Relaxed structures: Cu2ZnSnS4

In Cu2ZnSnS4, a fraction x of the Cu atoms was replaced by Ag. Every composition used one cell of 8 atoms with 2 of these sites, and the atoms and the lattice relaxed.

Cu2ZnSnS4 (I-4), relaxed in MS1 (VASP):
{"group": "I-4", "cell": {"a": 5.436, "c": 10.859}, "sites": [["Cu", "2a", 0, 0, 0], ["Cu", "2d", 0, 0.5, 0.75], ["S", "8g", 0.235, 0.7424, 0.879], ["Sn", "2c", 0, 0.5, 0.25], ["Zn", "2b", 0, 0, 0.5]]}

CuAgZnSnS4 (I-4), relaxed in HSE06 (our DFT code):
{"group": "I-4", "cell": {"a": 5.591, "c": 11.096}, "sites": [["Ag", "2a", 0, 0, 0], ["Cu", "2d", 0, 0.5, 0.75], ["S", "8g", 0.2304, 0.2403, 0.6296], ["Sn", "2c", 0, 0.5, 0.25], ["Zn", "2b", 0, 0, 0.5]]}

CuAgZnSnS4 (I-4), relaxed in PBEsol (our DFT code):
{"group": "I-4", "cell": {"a": 5.503, "c": 10.974}, "sites": [["Ag", "2a", 0, 0, 0], ["Cu", "2d", 0, 0.5, 0.75], ["S", "8g", 0.2244, 0.2502, 0.6281], ["Sn", "2c", 0, 0.5, 0.25], ["Zn", "2b", 0, 0, 0.5]]}

CuAgZnSnS4 (I-4), relaxed in r2SCAN (our DFT code):
{"group": "I-4", "cell": {"a": 5.559, "c": 11.039}, "sites": [["Ag", "2a", 0, 0, 0], ["Cu", "2d", 0, 0.5, 0.75], ["S", "8g", 0.2255, 0.2447, 0.6293], ["Sn", "2c", 0, 0.5, 0.25], ["Zn", "2b", 0, 0, 0.5]]}

CuAgZnSnS4 (I-4), relaxed in MS1 (VASP):
{"group": "I-4", "cell": {"a": 5.573, "c": 11.106}, "sites": [["Ag", "2a", 0, 0, 0], ["Cu", "2d", 0, 0.5, 0.75], ["S", "8g", 0.2262, 0.2459, 0.6292], ["Sn", "2c", 0, 0.5, 0.25], ["Zn", "2b", 0, 0, 0.5]]}

CuAgZnSnS4 (I-4), relaxed in r2SCAN+SOC (our DFT code):
{"group": "I-4", "cell": {"a": 5.558, "c": 11.038}, "sites": [["Ag", "2a", 0, 0, 0], ["Cu", "2d", 0, 0.5, 0.75], ["S", "8g", 0.2256, 0.2447, 0.6293], ["Sn", "2c", 0, 0.5, 0.25], ["Zn", "2b", 0, 0, 0.5]]}

CuAgZnSnS4 (I-4), relaxed in HISS (our DFT code):
{"group": "I-4", "cell": {"a": 5.572, "c": 11.027}, "sites": [["Ag", "2a", 0, 0, 0], ["Cu", "2d", 0, 0.5, 0.75], ["S", "8g", 0.2313, 0.2375, 0.6297], ["Sn", "2c", 0, 0.5, 0.25], ["Zn", "2b", 0, 0, 0.5]]}

CuAgZnSnS4 (I-4), relaxed in LDA (CP2K):
{"group": "I-4", "cell": {"a": 5.456, "c": 10.864}, "sites": [["Ag", "2a", 0, 0, 0], ["Cu", "2d", 0, 0.5, 0.75], ["S", "8g", 0.2249, 0.2497, 0.6282], ["Sn", "2c", 0, 0.5, 0.25], ["Zn", "2b", 0, 0, 0.5]]}

Ag2ZnSnS4 (I-4), relaxed in HSE06 (our DFT code):
{"group": "I-4", "cell": {"a": 5.838, "c": 10.936}, "sites": [["Ag", "2a", 0, 0, 0], ["Ag", "2d", 0, 0.5, 0.75], ["S", "8g", 0.222, 0.7529, 0.3777], ["Sn", "2c", 0, 0.5, 0.25], ["Zn", "2b", 0, 0, 0.5]]}
